Relaxed structures: Co2AlSi2

In Co2AlSi2, one Al atom in 6 was replaced by Nb or Ru. All runs used one cell of 30 atoms, in which the atoms and the lattice relaxed.

Nb substituting for Al in Co2AlSi2 (P-3m1), 1 in 6, relaxed in r2SCAN:
{"group": "P-31m", "cell": {"a": 6.798, "c": 9.198}, "sites": [["Al", "1b", 0, 0, 0.5], ["Al", "2c", "1/3", "2/3", 0], ["Al", "2d", "1/3", "2/3", 0.5], ["Co", "6k", 0, 0.3322, 0.5801], ["Co", "6k", 0, 0.3348, 0.083], ["Nb", "1a", 0, 0, 0], ["Si", "6k", 0, 0.335, 0.3277], ["Si", "6k", 0, 0.3372, 0.8235]]}

Nb substituting for Al in Co2AlSi2 (P-3m1), 1 in 6, relaxed in PBEsol:
{"group": "P-31m", "cell": {"a": 6.797, "c": 9.194}, "sites": [["Al", "1b", 0, 0, 0.5], ["Al", "2c", "1/3", "2/3", 0], ["Al", "2d", "1/3", "2/3", 0.5], ["Co", "6k", 0, 0.3322, 0.5801], ["Co", "6k", 0, 0.3347, 0.0829], ["Nb", "1a", 0, 0, 0], ["Si", "6k", 0, 0.3351, 0.3278], ["Si", "6k", 0, 0.3363, 0.8237]]}

Nb substituting for Al in Co2AlSi2 (P-3m1), 1 in 6, relaxed in r2SCAN+rVV10:
{"group": "P-31m", "cell": {"a": 6.784, "c": 9.187}, "sites": [["Al", "1b", 0, 0, 0.5], ["Al", "2c", "1/3", "2/3", 0], ["Al", "2d", "1/3", "2/3", 0.5], ["Co", "6k", 0, 0.3322, 0.5801], ["Co", "6k", 0, 0.3349, 0.0829], ["Nb", "1a", 0, 0, 0], ["Si", "6k", 0, 0.3349, 0.3276], ["Si", "6k", 0, 0.3372, 0.8234]]}

Nb substituting for Al in Co2AlSi2 (P-3m1), 1 in 6, relaxed in HSE06:
{"group": "P-31m", "cell": {"a": 6.774, "c": 9.131}, "sites": [["Al", "1b", 0, 0, 0.5], ["Al", "2c", "1/3", "2/3", 0], ["Al", "2d", "1/3", "2/3", 0.5], ["Co", "6k", 0, 0.3317, 0.5796], ["Co", "6k", 0, 0.3345, 0.0818], ["Nb", "1a", 0, 0, 0], ["Si", "6k", 0, 0.3356, 0.3272], ["Si", "6k", 0, 0.3373, 0.8231]]}

Nb substituting for Al in Co2AlSi2 (P-3m1), 1 in 6, relaxed in HISS:
{"group": "P-31m", "cell": {"a": 6.734, "c": 9.069}, "sites": [["Al", "1b", 0, 0, 0.5], ["Al", "2c", "1/3", "2/3", 0], ["Al", "2d", "1/3", "2/3", 0.5], ["Co", "6k", 0, 0.3316, 0.5793], ["Co", "6k", 0, 0.3348, 0.0813], ["Nb", "1a", 0, 0, 0], ["Si", "6k", 0, 0.3355, 0.3269], ["Si", "6k", 0, 0.3377, 0.8228]]}

Ru substituting for Al in Co2AlSi2 (P-3m1), 1 in 6, spin-polarized, relaxed in r2SCAN:
{"group": "P-31m", "cell": {"a": 6.774, "c": 9.187}, "sites": [["Al", "1b", 0, 0, 0.5], ["Al", "2c", "1/3", "2/3", 0], ["Al", "2d", "1/3", "2/3", 0.5], ["Co", "6k", 0, 0.3318, 0.5808], ["Co", "6k", 0, 0.3369, 0.0826], ["Ru", "1a", 0, 0, 0], ["Si", "6k", 0, 0.3296, 0.8257], ["Si", "6k", 0, 0.3381, 0.3272]]}

Ru substituting for Al in Co2AlSi2 (P-3m1), 1 in 6, spin-polarized, relaxed in PBEsol:
{"group": "P-31m", "cell": {"a": 6.77, "c": 9.181}, "sites": [["Al", "1b", 0, 0, 0.5], ["Al", "2c", "1/3", "2/3", 0], ["Al", "2d", "1/3", "2/3", 0.5], ["Co", "6k", 0, 0.3319, 0.5811], ["Co", "6k", 0, 0.339, 0.0826], ["Ru", "1a", 0, 0, 0], ["Si", "6k", 0, 0.3255, 0.8265], ["Si", "6k", 0, 0.3388, 0.3272]]}

Ru substituting for Al in Co2AlSi2 (P-3m1), 1 in 6, spin-polarized, relaxed in r2SCAN+rVV10:
{"group": "P-31m", "cell": {"a": 6.76, "c": 9.176}, "sites": [["Al", "1b", 0, 0, 0.5], ["Al", "2c", "1/3", "2/3", 0], ["Al", "2d", "1/3", "2/3", 0.5], ["Co", "6k", 0, 0.3318, 0.5808], ["Co", "6k", 0, 0.337, 0.0825], ["Ru", "1a", 0, 0, 0], ["Si", "6k", 0, 0.3296, 0.8257], ["Si", "6k", 0, 0.3379, 0.3271]]}

Ru substituting for Al in Co2AlSi2 (P-3m1), 1 in 6, spin-polarized, relaxed in HSE06:
{"group": "P-31m", "cell": {"a": 6.756, "c": 9.139}, "sites": [["Al", "1b", 0, 0, 0.5], ["Al", "2c", "1/3", "2/3", 0], ["Al", "2d", "1/3", "2/3", 0.5], ["Co", "6k", 0, 0.3315, 0.5803], ["Co", "6k", 0, 0.3372, 0.0823], ["Ru", "1a", 0, 0, 0], ["Si", "6k", 0, 0.329, 0.8255], ["Si", "6k", 0, 0.3383, 0.3274]]}

Ru substituting for Al in Co2AlSi2 (P-3m1), 1 in 6, spin-polarized, relaxed in HISS (doubtful):
{"group": "P-31m", "cell": {"a": 6.746, "c": 9.122}, "sites": [["Al", "1b", 0, 0, 0.5], ["Al", "2c", "1/3", "2/3", 0], ["Al", "2d", "1/3", "2/3", 0.5], ["Co", "6k", 0, 0.3308, 0.5803], ["Co", "6k", 0, 0.3366, 0.0823], ["Ru", "1a", 0, 0, 0], ["Si", "6k", 0, 0.3326, 0.8229], ["Si", "6k", 0, 0.3385, 0.3307]]}
